Relaxed structures: LiCl

In LiCl, one Li atom in 27 was replaced by Mg, Zn or Ag. All runs used one cell of 54 atoms, in which the atoms and the lattice relaxed.

LiCl (Fm-3m), relaxed in r2SCAN+D3(BJ)-ATM:
{"group": "Fm-3m", "cell": {"a": 5.074}, "sites": [["Cl", "4b", 0, 0, 0.5], ["Li", "4a", 0, 0, 0]]}

Mg substituting for Li in LiCl (Fm-3m), 1 in 27, spin-polarized, relaxed in r2SCAN:
{"group": "Fm-3m", "cell": {"a": 15.469}, "sites": [["Cl", "4b", 0, 0, 0.5], ["Cl", "24e", 0, 0, 0.1773], ["Cl", "32f", 0.1666, 0.1666, 0.1666], ["Cl", "48i", 0, 0.1667, 0.3333], ["Li", "24e", 0, 0, 0.3358], ["Li", "32f", 0.1665, 0.1665, 0.3335], ["Li", "48h", 0, 0.1684, 0.1684], ["Mg", "4a", 0, 0, 0]]}

Mg substituting for Li in LiCl (Fm-3m), 1 in 27, spin-polarized, relaxed in PBEsol:
{"group": "Fm-3m", "cell": {"a": 15.321}, "sites": [["Cl", "4b", 0, 0, 0.5], ["Cl", "24e", 0, 0, 0.1771], ["Cl", "32f", 0.1666, 0.1666, 0.1666], ["Cl", "48i", 0, 0.1667, 0.3333], ["Li", "24e", 0, 0, 0.3361], ["Li", "32f", 0.1665, 0.1665, 0.3335], ["Li", "48h", 0, 0.1683, 0.1683], ["Mg", "4a", 0, 0, 0]]}

Mg substituting for Li in LiCl (Fm-3m), 1 in 27, spin-polarized, relaxed in r2SCAN+D3(BJ)-ATM:
{"group": "Fm-3m", "cell": {"a": 15.352}, "sites": [["Cl", "4b", 0, 0, 0.5], ["Cl", "24e", 0, 0, 0.1773], ["Cl", "32f", 0.1666, 0.1666, 0.1666], ["Cl", "48i", 0, 0.1667, 0.3333], ["Li", "24e", 0, 0, 0.336], ["Li", "32f", 0.1665, 0.1665, 0.3335], ["Li", "48h", 0, 0.1683, 0.1683], ["Mg", "4a", 0, 0, 0]]}

Zn substituting for Li in LiCl (Fm-3m), 1 in 27, spin-polarized, relaxed in r2SCAN:
{"group": "Fm-3m", "cell": {"a": 15.425}, "sites": [["Cl", "4b", 0, 0, 0.5], ["Cl", "24e", 0, 0, 0.1749], ["Cl", "32f", 0.1666, 0.1666, 0.1666], ["Cl", "48i", 0, 0.1667, 0.3333], ["Li", "24e", 0, 0, 0.335], ["Li", "32f", 0.1665, 0.1665, 0.3335], ["Li", "48h", 0, 0.1678, 0.1678], ["Zn", "4a", 0, 0, 0]]}

Zn substituting for Li in LiCl (Fm-3m), 1 in 27, spin-polarized, relaxed in PBEsol:
{"group": "Fm-3m", "cell": {"a": 15.277}, "sites": [["Cl", "4b", 0, 0, 0.5], ["Cl", "24e", 0, 0, 0.1747], ["Cl", "32f", 0.1666, 0.1666, 0.1666], ["Cl", "48i", 0, 0.1667, 0.3333], ["Li", "24e", 0, 0, 0.3356], ["Li", "32f", 0.1665, 0.1665, 0.3335], ["Li", "48h", 0, 0.1675, 0.1675], ["Zn", "4a", 0, 0, 0]]}

Zn substituting for Li in LiCl (Fm-3m), 1 in 27, spin-polarized, relaxed in r2SCAN+D3(BJ)-ATM:
{"group": "Fm-3m", "cell": {"a": 15.311}, "sites": [["Cl", "4b", 0, 0, 0.5], ["Cl", "24e", 0, 0, 0.175], ["Cl", "32f", 0.1666, 0.1666, 0.1666], ["Cl", "48i", 0, "1/6", "1/3"], ["Li", "24e", 0, 0, 0.3353], ["Li", "32f", 0.1665, 0.1665, 0.3335], ["Li", "48h", 0, 0.1677, 0.1677], ["Zn", "4a", 0, 0, 0]]}

Ag substituting for Li in LiCl (Fm-3m), 1 in 27, relaxed in r2SCAN:
{"group": "Fm-3m", "cell": {"a": 15.417}, "sites": [["Ag", "4a", 0, 0, 0], ["Cl", "4b", 0, 0, 0.5], ["Cl", "24e", 0, 0, 0.1744], ["Cl", "32f", 0.1665, 0.1665, 0.1665], ["Cl", "48i", 0, 0.1666, 0.3334], ["Li", "24e", 0, 0, 0.3349], ["Li", "32f", 0.1665, 0.1665, 0.3335], ["Li", "48h", 0, 0.1677, 0.1677]]}

Ag substituting for Li in LiCl (Fm-3m), 1 in 27, relaxed in PBEsol:
{"group": "Fm-3m", "cell": {"a": 15.264}, "sites": [["Ag", "4a", 0, 0, 0], ["Cl", "4b", 0, 0, 0.5], ["Cl", "24e", 0, 0, 0.1739], ["Cl", "32f", 0.1666, 0.1666, 0.1666], ["Cl", "48i", 0, 0.1666, 0.3334], ["Li", "24e", 0, 0, 0.3351], ["Li", "32f", 0.1665, 0.1665, 0.3335], ["Li", "48h", 0, 0.1675, 0.1675]]}

Ag substituting for Li in LiCl (Fm-3m), 1 in 27, relaxed in r2SCAN+D3(BJ)-ATM:
{"group": "Fm-3m", "cell": {"a": 15.302}, "sites": [["Ag", "4a", 0, 0, 0], ["Cl", "4b", 0, 0, 0.5], ["Cl", "24e", 0, 0, 0.1746], ["Cl", "32f", 0.1665, 0.1665, 0.1665], ["Cl", "48i", 0, 0.1666, 0.3334], ["Li", "24e", 0, 0, 0.3351], ["Li", "32f", 0.1665, 0.1665, 0.3335], ["Li", "48h", 0, 0.1676, 0.1676]]}
